Relaxed structures: Sn4C3Ge

Biaxial strain was applied to Sn4C3Ge in the (0001) plane. Positive strain is tensile. Indices refer to the conventional cell of the ordered crystal (R3m). The atoms and the rest of the lattice relaxed, so that the only stress is the imposed one.

Sn4C3Ge (R3m), relaxed in rev-vdW-DF2 (VASP):
{"group": "R3m", "cell": {"a": 3.719, "c": 38.143}, "sites": [["C", "3a", 0, 0, 0.2573], ["C", "3a", 0, 0, 0.7427], ["C", "3a", 0, 0, 0.9999], ["Ge", "3a", 0, 0, 0.4971], ["Sn", "3a", 0, 0, 0.1996], ["Sn", "3a", 0, 0, 0.4271], ["Sn", "3a", 0, 0, 0.6844], ["Sn", "3a", 0, 0, 0.942]]}

Sn4C3Ge (R3m), +0.8% biaxial strain in the (0001) plane, relaxed in rev-vdW-DF2 (VASP):
{"group": "R3m", "cell": {"a": 3.751, "c": 37.813}, "sites": [["C", "3a", 0, 0, 0], ["C", "3a", 0, 0, 0.2569], ["C", "3a", 0, 0, 0.7429], ["Ge", "3a", 0, 0, 0.5024], ["Sn", "3a", 0, 0, 0.0584], ["Sn", "3a", 0, 0, 0.3156], ["Sn", "3a", 0, 0, 0.5726], ["Sn", "3a", 0, 0, 0.8011]]}

Sn4C3Ge (R3m), +1.6% biaxial strain in the (0001) plane, relaxed in rev-vdW-DF2 (VASP):
{"group": "R3m", "cell": {"a": 3.781, "c": 37.633}, "sites": [["C", "3a", 0, 0, 0.2567], ["C", "3a", 0, 0, 0.743], ["C", "3a", 0, 0, 0.9999], ["Ge", "3a", 0, 0, 0.5021], ["Sn", "3a", 0, 0, 0.0586], ["Sn", "3a", 0, 0, 0.3157], ["Sn", "3a", 0, 0, 0.5725], ["Sn", "3a", 0, 0, 0.8015]]}

Sn4C3Ge (R3m), +2.4% biaxial strain in the (0001) plane, relaxed in rev-vdW-DF2 (VASP):
{"group": "R3m", "cell": {"a": 3.811, "c": 37.491}, "sites": [["C", "3a", 0, 0, 0.2566], ["C", "3a", 0, 0, 0.743], ["C", "3a", 0, 0, 0.9999], ["Ge", "3a", 0, 0, 0.5018], ["Sn", "3a", 0, 0, 0.0588], ["Sn", "3a", 0, 0, 0.3157], ["Sn", "3a", 0, 0, 0.5725], ["Sn", "3a", 0, 0, 0.8018]]}

Sn4C3Ge (R3m), +2.4% biaxial strain in the (0001) plane, other dimensions held, relaxed in rev-vdW-DF2 (VASP):
{"group": "R3m", "cell": {"a": 3.811, "c": 38.107}, "sites": [["C", "3a", 0, 0, 0.0001], ["C", "3a", 0, 0, 0.2569], ["C", "3a", 0, 0, 0.743], ["Ge", "3a", 0, 0, 0.5019], ["Sn", "3a", 0, 0, 0.0585], ["Sn", "3a", 0, 0, 0.3156], ["Sn", "3a", 0, 0, 0.5726], ["Sn", "3a", 0, 0, 0.8013]]}
